Orthorhombic SnZr2N4 from first principles

This crystal was modelled from SnGe2N4 (Imma; itself made from Ge3N4 by substitution) by replacing Ge by Zr.

How was it computed?
Quantum ESPRESSO relaxed the cell in PBE, with GBRV 1.5 ultrasoft PBE pseudopotentials, cutoffs of 60 Ry for the orbitals and 480 Ry for the density, and Gaussian smearing of 0.02 eV. That geometry also served for the hybrid PBE0@PBE (GPAW). A copy was also relaxed with the machine-learned potential PET-MAD-S 1.6.

Computing times, on virtual CPUs of a shared server
Method | k-points | One run
PBE (Quantum ESPRESSO) | 6×6×6 | not given
GLLB-SC (GPAW) | 6×6×6 | 5.7 min on 6 CPUs
PBE0@PBE (GPAW) | 3×3×3 | 9.1 min on 6 CPUs
PET-MAD-S 1.6 | n/a | under 1 s on 1 CPU
One run is the wall time to compute the 14-atom cell from scratch, at fixed geometry with those k-points, plus any analysis of its bands, orbitals and charges, which differs between methods.

The PBE0@PBE k-mesh misses a band edge, which was reached by a step of 0.13 eV along the PBE bands.

What does the calculation predict?
Property | PBE | PBE0@PBE | PET-MAD-S 1.6
Band gap (eV) | 1.26 | 3.11 | n/a
Formation energy (eV/atom) | −0.863 | n/a | −1.143
Volume per atom (Å³) | 13.77 | n/a | 13.44
Bulk modulus (GPa) | n/a | n/a | 210

In PBE the gap is indirect; the valence edge is mainly N p; the conduction edge is mainly Zr d and Sn s.

What is known of its stability?
At 0 K, PET-MAD-S 1.6 finds no imaginary vibration at the zone centre.

Where are the atoms?
The crystal is orthorhombic (Imma). Its primitive cell in extended XYZ format, in Å:
14
Lattice="-3.2584 3.2024 4.6204 3.2584 -3.2024 4.6204 3.2584 3.2024 -4.6204" pbc="T T T"
N 3.14 0 2.236
N 4.888 1.504 -0.022
N 3.14 3.202 2.384
N 1.629 1.699 4.599
N 0.118 0 2.236
N 1.629 1.504 0.022
N 0.118 3.202 2.384
N -1.629 1.699 4.642
Zr 3.258 0 0
Zr 0 0 0
Zr 1.629 0 5.781
Zr 1.629 3.202 -1.16
Sn 1.629 -1.601 2.31
Sn 1.629 1.601 2.31